Relaxed structures: TiCu

Films of TiCu were cut with (001), (100), (110) or (101) faces. Each has the bulk's composition, and bare surfaces. The in-plane lattice was held at the bulk's, and all atoms relaxed.

The (001) surface of TiCu (P4/nmm), 11.8 Å film, relaxed in PBE (our DFT code):
8
Lattice="3.1247 0 0 0 3.1247 0 0 0 23.1263" pbc="T T F"
Ti 1.562 0 6.588
Cu 0 1.562 7.944
Cu 1.562 0 9.243
Ti 0 1.562 10.715
Ti 1.562 0 12.411
Cu 0 1.562 13.884
Cu 1.562 0 15.183
Ti 0 1.562 16.538

The (001) surface of TiCu (P4/nmm), 11.8 Å film, relaxed in r2SCAN (our DFT code):
8
Lattice="3.102 0 0 0 3.102 0 0 0 23.1263" pbc="T T F"
Ti 1.551 0 6.645
Cu 0 1.551 7.981
Cu 1.551 0 9.255
Ti 0 1.551 10.715
Ti 1.551 0 12.412
Cu 0 1.551 13.872
Cu 1.551 0 15.145
Ti 0 1.551 16.482

The (001) surface of TiCu (P4/nmm), 11.8 Å film, relaxed in PBEsol (SIESTA):
8
Lattice="3.0653 0 0 0 3.0653 0 0 0 23.1263" pbc="T T F"
Ti 1.533 0 6.626
Cu 0 1.533 7.986
Cu 1.533 0 9.257
Ti 0 1.533 10.72
Ti 1.533 0 12.406
Cu 0 1.533 13.87
Cu 1.533 0 15.141
Ti 0 1.533 16.501

The (100) surface of TiCu (P4/nmm), 9.4 Å film, relaxed in PBE (our DFT code):
12
Lattice="3.1247 0 0 0 5.9172 0 0 0 20.8117" pbc="T T F"
Cu 1.562 0.744 6.562
Ti 1.562 3.73 6.584
Cu 0 5.259 7.984
Ti 0 2.121 8.077
Cu 1.562 0.639 9.619
Ti 1.562 3.833 9.636
Ti 0 2.084 11.175
Cu 0 5.278 11.193
Ti 1.562 3.796 12.735
Cu 1.562 0.658 12.828
Ti 0 2.188 14.228
Cu 0 5.173 14.25

The (100) surface of TiCu (P4/nmm), 9.4 Å film, relaxed in r2SCAN (our DFT code):
12
Lattice="3.102 0 0 0 5.8622 0 0 0 20.8117" pbc="T T F"
Cu 1.551 0.723 6.614
Ti 1.551 3.718 6.609
Cu 0 5.217 8.004
Ti 0 2.096 8.091
Cu 1.551 0.627 9.622
Ti 1.551 3.806 9.647
Ti 0 2.056 11.164
Cu 0 5.236 11.19
Ti 1.551 3.766 12.72
Cu 1.551 0.646 12.808
Ti 0 2.145 14.202
Cu 0 5.139 14.197

The (100) surface of TiCu (P4/nmm), 9.4 Å film, relaxed in PBEsol (SIESTA):
12
Lattice="3.0653 0 0 0 5.8745 0 0 0 20.8117" pbc="T T F"
Cu 1.533 0.724 6.648
Ti 1.533 3.722 6.649
Ti 0 2.11 8.116
Cu 0 5.227 8.06
Cu 1.533 0.635 9.636
Ti 1.533 3.807 9.654
Ti 0 2.068 11.158
Cu 0 5.24 11.176
Ti 1.533 3.764 12.696
Cu 1.533 0.647 12.752
Ti 0 2.152 14.163
Cu 0 5.151 14.163

The (110) surface of TiCu (P4/nmm), 8.8 Å film, relaxed in PBE (our DFT code):
16
Lattice="5.9172 0 0 0 4.419 0 0 0 19.6285" pbc="T T F"
Cu 0.687 1.105 6.528
Cu 5.23 3.314 6.528
Ti 3.882 1.105 6.602
Ti 2.036 3.314 6.602
Ti 2.124 1.105 8.68
Cu 5.258 1.105 8.732
Cu 0.659 3.314 8.732
Ti 3.793 3.314 8.68
Cu 0.659 1.105 10.896
Ti 3.793 1.105 10.949
Ti 2.124 3.314 10.949
Cu 5.258 3.314 10.896
Ti 2.036 1.105 13.027
Ti 3.882 3.314 13.027
Cu 5.23 1.105 13.1
Cu 0.687 3.314 13.1

The (110) surface of TiCu (P4/nmm), 8.8 Å film, relaxed in r2SCAN (our DFT code):
16
Lattice="5.8622 0 0 0 4.387 0 0 0 19.6285" pbc="T T F"
Cu 0.675 1.097 6.572
Ti 3.864 1.097 6.612
Ti 1.999 3.29 6.612
Cu 5.187 3.29 6.572
Ti 2.099 1.097 8.688
Cu 5.213 1.097 8.738
Cu 0.649 3.29 8.738
Ti 3.763 3.29 8.688
Cu 0.649 1.097 10.89
Ti 3.763 1.097 10.94
Ti 2.099 3.29 10.94
Cu 5.213 3.29 10.89
Ti 1.999 1.097 13.016
Ti 3.864 3.29 13.016
Cu 5.187 1.097 13.057
Cu 0.675 3.29 13.057

The (110) surface of TiCu (P4/nmm), 8.8 Å film, relaxed in PBEsol (SIESTA):
16
Lattice="5.8745 0 0 0 4.3349 0 0 0 19.6285" pbc="T T F"
Cu 0.676 1.084 6.622
Ti 3.857 1.084 6.644
Ti 2.018 3.251 6.644
Cu 5.199 3.251 6.622
Ti 2.111 1.084 8.703
Ti 3.764 3.251 8.703
Cu 5.218 1.084 8.757
Cu 0.657 3.251 8.757
Cu 0.657 1.084 10.872
Ti 3.764 1.084 10.926
Ti 2.111 3.251 10.926
Cu 5.218 3.251 10.872
Ti 2.018 1.084 12.984
Cu 5.199 1.084 13.006
Cu 0.676 3.251 13.006
Ti 3.857 3.251 12.984

The (101) surface of TiCu (P4/nmm), 8.3 Å film, relaxed in PBEsol (SIESTA):
12
Lattice="6.6261 0 0 0 3.0653 0 0 0 20.5186" pbc="T T F"
Cu 4.607 1.533 6.687
Ti 2.593 0 7.263
Ti 0.404 1.533 7.879
Cu 4.978 0 8.553
Cu 3.127 1.533 9.29
Ti 1.171 0 9.985
Ti 5.58 1.533 10.534
Cu 3.623 0 11.229
Cu 1.773 1.533 11.965
Ti 6.347 0 12.639
Ti 4.158 1.533 13.255
Cu 2.143 0 13.832
